Relaxed structures: GaAs

In GaAs, one As atom in 16 was replaced by N, P or Bi. All runs used one cell of 32 atoms, in which the atoms and the lattice relaxed.

N substituting for As in GaAs (Pa-3), 1 in 16, relaxed in r2SCAN (VASP):
{"group": "R3", "cell": {"a": 9.706, "c": 23.911}, "sites": [["As", "3a", 0, 0, 0.323], ["As", "3a", 0, 0, 0.6768], ["As", "3a", 0, 0, 0.8205], ["As", "9b", 0.0107, 0.7504, 0.4421], ["As", "9b", 0.0271, 0.7576, 0.9365], ["As", "9b", 0.0914, 0.3971, 0.2262], ["As", "9b", 0.0997, 0.4029, 0.7283], ["Ga", "3a", 0, 0, 0.0886], ["Ga", "3a", 0, 0, 0.4242], ["Ga", "3a", 0, 0, 0.5758], ["Ga", "3a", 0, 0, 0.9211], ["Ga", "9b", 0.0351, 0.7645, 0.6913], ["Ga", "9b", 0.0396, 0.8134, 0.1906], ["Ga", "9b", 0.1037, 0.392, 0.9768], ["Ga", "9b", 0.1125, 0.3955, 0.4742], ["N", "3a", 0, 0, 0.1721]]}

N substituting for As in GaAs (Pa-3), 1 in 16, relaxed in PBEsol (VASP):
{"group": "R3", "cell": {"a": 9.658, "c": 23.809}, "sites": [["As", "3a", 0, 0, 0.3228], ["As", "3a", 0, 0, 0.6777], ["As", "3a", 0, 0, 0.8191], ["As", "9b", 0.0051, 0.7472, 0.4423], ["As", "9b", 0.0239, 0.7553, 0.9354], ["As", "9b", 0.0902, 0.3981, 0.2267], ["As", "9b", 0.0998, 0.4029, 0.7285], ["Ga", "3a", 0, 0, 0.0885], ["Ga", "3a", 0, 0, 0.4251], ["Ga", "3a", 0, 0, 0.5756], ["Ga", "3a", 0, 0, 0.9206], ["Ga", "9b", 0.0321, 0.7622, 0.691], ["Ga", "9b", 0.0393, 0.8159, 0.1911], ["Ga", "9b", 0.104, 0.391, 0.9771], ["Ga", "9b", 0.1132, 0.3941, 0.4741], ["N", "3a", 0, 0, 0.1723]]}

P substituting for As in GaAs (Pa-3), 1 in 16, relaxed in r2SCAN (VASP):
{"group": "R3", "cell": {"a": 9.822, "c": 24.085}, "sites": [["As", "3a", 0, 0, 0.3216], ["As", "3a", 0, 0, 0.6783], ["As", "3a", 0, 0, 0.8211], ["As", "9b", 0.0212, 0.7597, 0.4408], ["As", "9b", 0.0243, 0.7611, 0.9398], ["As", "9b", 0.0945, 0.4039, 0.2262], ["As", "9b", 0.0959, 0.4044, 0.7266], ["Ga", "3a", 0, 0, 0.0804], ["Ga", "3a", 0, 0, 0.4219], ["Ga", "3a", 0, 0, 0.5781], ["Ga", "3a", 0, 0, 0.9211], ["Ga", "9b", 0.0414, 0.7702, 0.6926], ["Ga", "9b", 0.0422, 0.7787, 0.1925], ["Ga", "9b", 0.1044, 0.3948, 0.9743], ["Ga", "9b", 0.1061, 0.3953, 0.4739], ["P", "3a", 0, 0, 0.1774]]}

P substituting for As in GaAs (Pa-3), 1 in 16, relaxed in PBEsol (VASP):
{"group": "R3", "cell": {"a": 9.777, "c": 23.975}, "sites": [["As", "3a", 0, 0, 0.3206], ["As", "3a", 0, 0, 0.6793], ["As", "3a", 0, 0, 0.8199], ["As", "9b", 0.0178, 0.7579, 0.4405], ["As", "9b", 0.0213, 0.7595, 0.9393], ["As", "9b", 0.0931, 0.4053, 0.2266], ["As", "9b", 0.0947, 0.4057, 0.7269], ["Ga", "3a", 0, 0, 0.0808], ["Ga", "3a", 0, 0, 0.4218], ["Ga", "3a", 0, 0, 0.5782], ["Ga", "3a", 0, 0, 0.9209], ["Ga", "9b", 0.0414, 0.77, 0.6926], ["Ga", "9b", 0.0425, 0.7795, 0.1926], ["Ga", "9b", 0.1047, 0.3944, 0.9743], ["Ga", "9b", 0.1064, 0.3949, 0.4738], ["P", "3a", 0, 0, 0.1784]]}

Bi substituting for As in GaAs (Pa-3), 1 in 16, relaxed in r2SCAN (VASP):
{"group": "R3", "cell": {"a": 9.927, "c": 24.266}, "sites": [["As", "3a", 0, 0, 0.3206], ["As", "3a", 0, 0, 0.6797], ["As", "3a", 0, 0, 0.8225], ["As", "9b", 0.0219, 0.7635, 0.9423], ["As", "9b", 0.0301, 0.7677, 0.4396], ["As", "9b", 0.0935, 0.4059, 0.7253], ["As", "9b", 0.0975, 0.4067, 0.2261], ["Bi", "3a", 0, 0, 0.1812], ["Ga", "3a", 0, 0, 0.0723], ["Ga", "3a", 0, 0, 0.4202], ["Ga", "3a", 0, 0, 0.58], ["Ga", "3a", 0, 0, 0.9227], ["Ga", "9b", 0.0415, 0.6232, 0.8603], ["Ga", "9b", 0.0461, 0.7742, 0.6937], ["Ga", "9b", 0.101, 0.3949, 0.4738], ["Ga", "9b", 0.1051, 0.3961, 0.9727]]}

Bi substituting for As in GaAs (Pa-3), 1 in 16, relaxed in PBEsol (VASP):
{"group": "R3", "cell": {"a": 9.882, "c": 24.157}, "sites": [["As", "3a", 0, 0, 0.3194], ["As", "3a", 0, 0, 0.681], ["As", "3a", 0, 0, 0.8219], ["As", "9b", 0.0191, 0.762, 0.9421], ["As", "9b", 0.0284, 0.7668, 0.439], ["As", "9b", 0.0911, 0.4079, 0.7257], ["As", "9b", 0.0958, 0.4081, 0.2264], ["Bi", "3a", 0, 0, 0.1818], ["Ga", "3a", 0, 0, 0.0717], ["Ga", "3a", 0, 0, 0.4199], ["Ga", "3a", 0, 0, 0.5803], ["Ga", "3a", 0, 0, 0.923], ["Ga", "9b", 0.0403, 0.6224, 0.8602], ["Ga", "9b", 0.0477, 0.7753, 0.6939], ["Ga", "9b", 0.1009, 0.3954, 0.4738], ["Ga", "9b", 0.1054, 0.3963, 0.9725]]}
